Crystal record: Ag2SiSe2Te (Cmc21)

Ag2SiSe2Te was derived from Ag2SnSe2Te (Cmc21) by replacing Sn by Si.

Our DFT code relaxed the cell in r2SCAN, with our DFT code's soft PAW datasets, plane waves to 500 eV, Gaussian smearing of 0.1 eV. That geometry also served for the hybrid HSE06 (VASP).

Computing times, on virtual CPUs of a shared AMD EPYC server
Method | k-points | One run
r2SCAN (our DFT code) | 5×5×5 | 2.9 min on 1 CPU
HSE06 (VASP) | 3×3×3 | not given
HISS+SOC (our DFT code) | 3×3×3 | 3.5 min on 8 CPUs
One run is the wall time to compute the 12-atom cell from scratch, at fixed geometry with those k-points, plus any analysis of its bands, orbitals and charges, which differs between methods.

In a related crystal, the mean lattice thermal conductivity at 300 K still moved with a new fit of force constants to other supercells, with denser k-meshes, and a denser mesh of phonons. Spin-orbit coupling is left out of the properties listed below, though the crystal holds Te. For the thermal conductivity, force constants were fitted to randomly displaced supercells, with k-meshes of their own, for the phonons' Boltzmann equation with three-phonon, four-phonon and isotope scattering. The crystal is perfect, ordered and at its 0 K volume, and conduction and scattering by electrons are left out. With r2SCAN or PBEsol, half of about 90 measured crystals came within a fifth and nine in ten within a factor of 2, not counting the softest and most anharmonic, for which no value is given. Heat that tunnels between modes is added, by Wigner's formula. A random alloy can conduct several times less than an ordered one, and tens of times less if its masses differ widely. A learned potential lacks long-range dipole forces, and is typically 10 to 25% from DFT.

The crystal is orthorhombic (Cmc21). Its primitive cell in POSCAR format:
Ag2SiSe2Te
1.0
6.1536 -3.7214 0
6.1536 3.7214 0
0 0 7.0033
Se Ag Si Te
4 4 2 2
Direct
0.9709 0.3412 0.3765
0.0291 0.6588 0.8765
0.6588 0.0291 0.3765
0.3412 0.9709 0.8765
0.0135 0.3133 0.0025
0.9865 0.6867 0.5025
0.6867 0.9865 0.0025
0.3133 0.0135 0.5025
0.6752 0.3248 0.4517
0.3248 0.6752 0.9517
0.6483 0.3517 0.8244
0.3517 0.6483 0.3244

Method | Band gap (eV) | Formation energy (eV/atom) | Volume per atom (Å³) | Mean lattice thermal conductivity at 300 K (W/(m K))
r2SCAN | 1.08 | −0.245 | 26.73 | 0.492
HSE06 | 1.63 | n/a | n/a | n/a

In r2SCAN the gap is nearly direct; the valence edge is mainly Se p and Ag d. Local-orbital LDA in the program CP2K disagrees on the band gap, giving 0.52 eV. PBEsol in our DFT code disagrees on the band gap, giving 0.57 eV.

At 0 K, r2SCAN finds no imaginary vibration at the zone centre.